Relaxed structures: Bi2O2Se

In Bi2O2Se, every Bi atom was replaced by P or As. Each began in the structure of Bi2O2Se, and the atoms and the lattice relaxed within its symmetry.

Bi2O2Se (I4/mmm), relaxed in r2SCAN (VASP):
{"group": "I4/mmm", "cell": {"a": 3.896, "c": 12.29}, "sites": [["Bi", "4e", 0, 0, 0.3527], ["O", "4d", 0, 0.5, 0.25], ["Se", "2a", 0, 0, 0]]}

Bi2O2Se (I4/mmm), relaxed in MS0 (VASP):
{"group": "I4/mmm", "cell": {"a": 3.891, "c": 12.267}, "sites": [["Bi", "4e", 0, 0, 0.3536], ["O", "4d", 0, 0.5, 0.25], ["Se", "2a", 0, 0, 0]]}

Bi2O2Se (I4/mmm), relaxed in vdW-DF-cx (SIESTA):
{"group": "I4/mmm", "cell": {"a": 3.926, "c": 12.318}, "sites": [["Bi", "4e", 0, 0, 0.3548], ["O", "4d", 0, 0.5, 0.25], ["Se", "2a", 0, 0, 0]]}

P2O2Se (I4/mmm), unstable to distortion according to a learned potential, relaxed in r2SCAN (VASP):
{"group": "I4/mmm", "cell": {"a": 3.435, "c": 10.716}, "sites": [["O", "4d", 0, 0.5, 0.25], ["P", "4e", 0, 0, 0.3477], ["Se", "2a", 0, 0, 0]]}

P2O2Se (I4/mmm), unstable to distortion according to a learned potential, relaxed in MS0 (VASP):
{"group": "I4/mmm", "cell": {"a": 3.427, "c": 10.689}, "sites": [["O", "4d", 0, 0.5, 0.25], ["P", "4e", 0, 0, 0.348], ["Se", "2a", 0, 0, 0]]}

P2O2Se (I4/mmm), unstable to distortion according to a learned potential, relaxed in vdW-DF-cx (SIESTA):
{"group": "I4/mmm", "cell": {"a": 3.475, "c": 10.636}, "sites": [["O", "4d", 0, 0.5, 0.25], ["P", "4e", 0, 0, 0.351], ["Se", "2a", 0, 0, 0]]}

As2O2Se (I4/mmm), unstable to distortion according to a learned potential, relaxed in PBEsol (VASP):
{"group": "I4/mmm", "cell": {"a": 3.561, "c": 10.997}, "sites": [["As", "4e", 0, 0, 0.3517], ["O", "4d", 0, 0.5, 0.25], ["Se", "2a", 0, 0, 0]]}

As2O2Se (I4/mmm), unstable to distortion according to a learned potential, relaxed in MS0 (VASP):
{"group": "I4/mmm", "cell": {"a": 3.572, "c": 11.106}, "sites": [["As", "4e", 0, 0, 0.3512], ["O", "4d", 0, 0.5, 0.25], ["Se", "2a", 0, 0, 0]]}

As2O2Se (I4/mmm), unstable to distortion according to a learned potential, relaxed in vdW-DF-cx (SIESTA):
{"group": "I4/mmm", "cell": {"a": 3.625, "c": 11.2}, "sites": [["As", "4e", 0, 0, 0.3519], ["O", "4d", 0, 0.5, 0.25], ["Se", "2a", 0, 0, 0]]}
